Crystal record: Hg5ZnS2Te4 (Cm)

This crystal was derived from Cd5ZnS2Te4 (Cm; itself made from CdTe by substitution) by replacing Cd by Hg.

We optimised the atoms and lattice with plane-wave r2SCAN in VASP, keeping the symmetry. For comparison we relaxed it with PBEsol (VASP) and the machine-learned potential PET-OMat-S.

Computing times, on virtual CPUs of a shared AMD EPYC server
Method | k-points | One run
r2SCAN (VASP) | 6×4×6 | 7.8 min on 16 CPUs
PBEsol (VASP) | 6×4×6 | 4 min on 4 CPUs
PET-OMat-S | n/a | under 1 s on 1 CPU
One run is the wall time to compute the 12-atom cell from scratch, at fixed geometry with those k-points, plus any analysis of its bands, orbitals and charges, which differs between methods.

The formation energy's elemental references include the S8 molecule.

Formation energy (eV/atom): r2SCAN gives −0.250, PBEsol gives −0.191, PET-OMat-S gives −0.197
Volume per atom (Å³): r2SCAN gives 30.95, PBEsol gives 30.15, PET-OMat-S gives 32.06
Bulk modulus (GPa): PET-OMat-S gives 39

It has no band gap in r2SCAN.

At 0 K, PET-OMat-S finds no imaginary vibration in a supercell of 24 atoms.

The crystal is monoclinic (Cm). Its primitive cell in POSCAR format:
Hg5ZnS2Te4
1.0
0.8477 -4.3702 0
-2.5293 -0.4906 -7.2777
10.8271 4.3676 -0.0093
S Zn Hg Te
2 1 5 4
Direct
0.1233 0.1158 0.2466
0.9538 0.6252 0.9077
0.8464 0.5216 0.6928
0.0035 0.9855 0.007
0.4926 0.511 0.9851
0.6668 0.0254 0.3336
0.1614 0.4698 0.3227
0.328 0.9819 0.6559
0.6233 0.6327 0.2465
0.2956 0.6025 0.5912
0.796 0.1544 0.592
0.4595 0.1242 0.9189

Zn has 1 S at 2.32 and 3 Te at 2.68 Å.